Relaxed structures: GaSb

Biaxial strain was applied to GaSb in the (111) plane. Positive strain is tensile. The atoms and the rest of the lattice relaxed, so that the only stress is the imposed one.

GaSb (F-43m), -1.2% biaxial strain in the (111) plane, relaxed in r2SCAN (VASP):
{"group": "R3m", "cell": {"a": 4.285, "c": 10.682}, "sites": [["Ga", "3a", 0, 0, 0.0008], ["Sb", "3a", 0, 0, 0.2492]]}

GaSb (F-43m), -1.2% biaxial strain in the (111) plane, relaxed in PBEsol (Quantum ESPRESSO):
{"group": "R3m", "cell": {"a": 4.265, "c": 10.636}, "sites": [["Ga", "3a", 0, 0, 0.0009], ["Sb", "3a", 0, 0, 0.2491]]}

GaSb (F-43m), -1.2% biaxial strain in the (111) plane, relaxed in r2SCAN+rVV10 (VASP):
{"group": "R3m", "cell": {"a": 4.27, "c": 10.653}, "sites": [["Ga", "3a", 0, 0, 0.999], ["Sb", "3a", 0, 0, 0.751]]}

GaSb (F-43m), -1.2% biaxial strain in the (111) plane, relaxed in LDA (SIESTA):
{"group": "R3m", "cell": {"a": 4.251, "c": 10.599}, "sites": [["Ga", "3a", 0, 0, 0.0009], ["Sb", "3a", 0, 0, 0.2491]]}

GaSb (F-43m), +1.2% biaxial strain in the (111) plane, relaxed in r2SCAN (VASP):
{"group": "R3m", "cell": {"a": 4.389, "c": 10.566}, "sites": [["Ga", "3a", 0, 0, 0.0008], ["Sb", "3a", 0, 0, 0.7492]]}

GaSb (F-43m), +1.2% biaxial strain in the (111) plane, relaxed in PBEsol (Quantum ESPRESSO):
{"group": "R3m", "cell": {"a": 4.368, "c": 10.512}, "sites": [["Ga", "3a", 0, 0, 0.0009], ["Sb", "3a", 0, 0, 0.7491]]}

GaSb (F-43m), +1.2% biaxial strain in the (111) plane, relaxed in r2SCAN+rVV10 (VASP):
{"group": "R3m", "cell": {"a": 4.374, "c": 10.522}, "sites": [["Ga", "3a", 0, 0, 0.0009], ["Sb", "3a", 0, 0, 0.7491]]}

GaSb (F-43m), +1.2% biaxial strain in the (111) plane, relaxed in LDA (SIESTA):
{"group": "R3m", "cell": {"a": 4.354, "c": 10.476}, "sites": [["Ga", "3a", 0, 0, 0.0009], ["Sb", "3a", 0, 0, 0.7491]]}

GaSb (F-43m), +2.4% biaxial strain in the (111) plane, relaxed in r2SCAN+rVV10 (VASP):
{"group": "R3m", "cell": {"a": 4.426, "c": 10.469}, "sites": [["Ga", "3a", 0, 0, 0.0017], ["Sb", "3a", 0, 0, 0.7483]]}

GaSb (F-43m), +2.4% biaxial strain in the (111) plane, relaxed in LDA (SIESTA):
{"group": "R3m", "cell": {"a": 4.405, "c": 10.418}, "sites": [["Ga", "3a", 0, 0, 0.0017], ["Sb", "3a", 0, 0, 0.7483]]}

GaSb (F-43m), +2.4% biaxial strain in the (111) plane, other dimensions held, relaxed in r2SCAN+rVV10 (VASP):
{"group": "R3m", "cell": {"a": 4.426, "c": 10.587}, "sites": [["Ga", "3a", 0, 0, 0.0011], ["Sb", "3a", 0, 0, 0.7489]]}

GaSb (F-43m), +2.4% biaxial strain in the (111) plane, other dimensions held, relaxed in LDA (SIESTA):
{"group": "R3m", "cell": {"a": 4.405, "c": 10.538}, "sites": [["Ga", "3a", 0, 0, 0.0011], ["Sb", "3a", 0, 0, 0.7489]]}
